Relaxed structures: MgSnO2

In MgSnO2, every Mg atom was replaced by Cu, Zn or Ge. Each began in the structure of MgSnO2, and the atoms and the lattice relaxed within its symmetry.

MgSnO2 (Imma), unstable to distortion according to a learned potential, relaxed in PBE:
{"group": "Imma", "cell": {"a": 5.555, "b": 5.594, "c": 9.296}, "sites": [["Mg", "4e", 0, 0.25, 0.2161], ["O", "8g", 0.25, 0.0028, 0.75], ["Sn", "4e", 0, 0.25, 0.6335]]}

CuSnO2 (Imma), spin-polarized, not the ground state, unstable to distortion according to a learned potential, relaxed in PBE:
{"group": "Imma", "cell": {"a": 5.414, "b": 5.486, "c": 10.255}, "sites": [["Cu", "4e", 0, 0.25, 0.2244], ["O", "8g", 0.25, 0.0025, 0.75], ["Sn", "4e", 0, 0.25, 0.6328]]}

ZnSnO2 (Imma), unstable to distortion according to a learned potential, relaxed in PBE:
{"group": "Imma", "cell": {"a": 5.534, "b": 5.595, "c": 9.762}, "sites": [["O", "8g", 0.25, 0.0049, 0.75], ["Sn", "4e", 0, 0.25, 0.6341], ["Zn", "4e", 0, 0.25, 0.2134]]}

GeSnO2 (Imma), unstable to distortion according to a learned potential, relaxed in PBE:
{"group": "Imma", "cell": {"a": 5.274, "b": 5.307, "c": 9.835}, "sites": [["Ge", "4e", 0, 0.25, 0.1491], ["O", "8g", 0.25, 0.009, 0.25], ["Sn", "4e", 0, 0.25, 0.6264]]}
